IrNi5 (Cmmm)

IrNi5 was derived from CoPt5 (Cmmm) by replacing Pt by Ni, then replacing Co by Ir.

We optimised the atoms and lattice with plane-wave PBEsol in VASP, keeping the symmetry. We then ran r2SCAN (VASP) and rMS-RPBEl (VASP) on the result. For comparison we relaxed it with the machine-learned potential PET-OMat-S.

Computing times, on virtual CPUs of a shared Intel Xeon server
Method | k-points | One run
PBEsol (VASP) | 11×11×11 | not given
r2SCAN (VASP) | 11×11×11 | not given
rMS-RPBEl (VASP) | 11×11×11 | not given
PET-OMat-S | n/a | under 1 s on 1 CPU
PBEsol+DMFT (w2dynamics) | 12×12×12 | 13 min on 16 CPUs
One run is the wall time to compute the 6-atom cell from scratch, at fixed geometry with those k-points, plus any analysis of its bands, orbitals and charges, which differs between methods. DMFT's k-points and times are for primitive cells, which can have fewer atoms, and one run covers its bands and all the iterations of its loop.

rMS-RPBEl is a regularised meta-GGA “made simple”, meant for molecules on metals. The density of states is a broadened average over interpolated bands, and can be 20% or more from the value at the Fermi level itself. The spins were started parallel, and another order may lie lower.

data_IrNi5
_symmetry_space_group_name_H-M 'Cmmm'
_symmetry_Int_Tables_number 65
_cell_length_a 3.544
_cell_length_b 10.551
_cell_length_c 3.552
_cell_angle_alpha 90
_cell_angle_beta 90
_cell_angle_gamma 90
loop_
_atom_site_label
_atom_site_fract_x
_atom_site_fract_y
_atom_site_fract_z
Ir1 0 0 0
Ni1 0 0.5 0.5
Ni2 0 0.3318 0
Ni3 0 0.1693 0.5

At 0 K, PET-OMat-S finds no imaginary vibration in a supercell of 48 atoms. In PBEsol it is unstable against its elements.

Property | Method and value
Formation energy (eV/atom) | PBEsol gives 0.027, PET-OMat-S gives 0.022
Spin moment per atom (μB) | PBEsol gives 0.50, r2SCAN gives 0.76, rMS-RPBEl gives 0.67
Volume per atom (Å³) | PBEsol gives 11.07, PET-OMat-S gives 11.50
Bulk modulus (GPa) | PET-OMat-S gives 214
Density of states at E_F (states/eV per atom) | PBEsol gives 1.74, r2SCAN gives 1.17, rMS-RPBEl gives 1.32

It has no band gap in PBEsol, and the states at the Fermi level are mainly Ni d. In Quantum ESPRESSO, PBEsol gives a spin moment per atom of 0.61 μB and a density of states at E_F of 1.56 states/eV per atom. Dynamical mean-field theory (PBEsol+DMFT in w2dynamics; U = 8.5 eV and J = 0.93 eV on Ni d) describes the paramagnet at 600 K. Such results depend on U and J. The paramagnet is a Fermi liquid. It has a mass enhancement of 1.7 and no large unscreened d moment.